Relaxed structures: HfVO4

A uniaxial stress strained HfVO4 along [001]. Positive strain is tensile. The atoms and the rest of the lattice relaxed, so that the only stress is the imposed one.

HfVO4 (Pmc21), -0.5% uniaxial strain along [001], spin-polarized, relaxed in LDA (VASP):
{"group": "Pmc2_1", "cell": {"a": 3.807, "b": 9.077, "c": 5.798}, "sites": [["Hf", "2b", 0.5, 0.3761, 0.9744], ["O", "2a", 0, 0.0032, 0.2797], ["O", "2a", 0, 0.3168, 0.0343], ["O", "2b", 0.5, 0.1474, 0.0169], ["O", "2b", 0.5, 0.4488, 0.6661], ["V", "2a", 0, 0.1064, 0.0286]]}

HfVO4 (Pmc21), +0.5% uniaxial strain along [001], spin-polarized, relaxed in LDA (VASP):
{"group": "Pmc2_1", "cell": {"a": 3.812, "b": 9.04, "c": 5.857}, "sites": [["Hf", "2b", 0.5, 0.3757, 0.9764], ["O", "2a", 0, 0.0016, 0.2757], ["O", "2a", 0, 0.3156, 0.0325], ["O", "2b", 0.5, 0.146, 0.0162], ["O", "2b", 0.5, 0.4519, 0.673], ["V", "2a", 0, 0.1049, 0.0261]]}

HfVO4 (Pmc21), +1% uniaxial strain along [001], spin-polarized, relaxed in LDA (VASP):
{"group": "Pmc2_1", "cell": {"a": 3.814, "b": 9.021, "c": 5.886}, "sites": [["Hf", "2b", 0.5, 0.3755, 0.9775], ["O", "2a", 0, 0.0009, 0.2739], ["O", "2a", 0, 0.3151, 0.0317], ["O", "2b", 0.5, 0.1454, 0.0157], ["O", "2b", 0.5, 0.4535, 0.6764], ["V", "2a", 0, 0.1042, 0.0249]]}

HfVO4 (Pmc21), +1% uniaxial strain along [001], other dimensions held, spin-polarized, relaxed in LDA (VASP):
{"group": "Pmc2_1", "cell": {"a": 3.81, "b": 9.057, "c": 5.886}, "sites": [["Hf", "2b", 0.5, 0.3753, 0.9788], ["O", "2a", 0, 0.0013, 0.2727], ["O", "2a", 0, 0.3143, 0.0323], ["O", "2b", 0.5, 0.1455, 0.0136], ["O", "2b", 0.5, 0.455, 0.679], ["V", "2a", 0, 0.104, 0.0236]]}
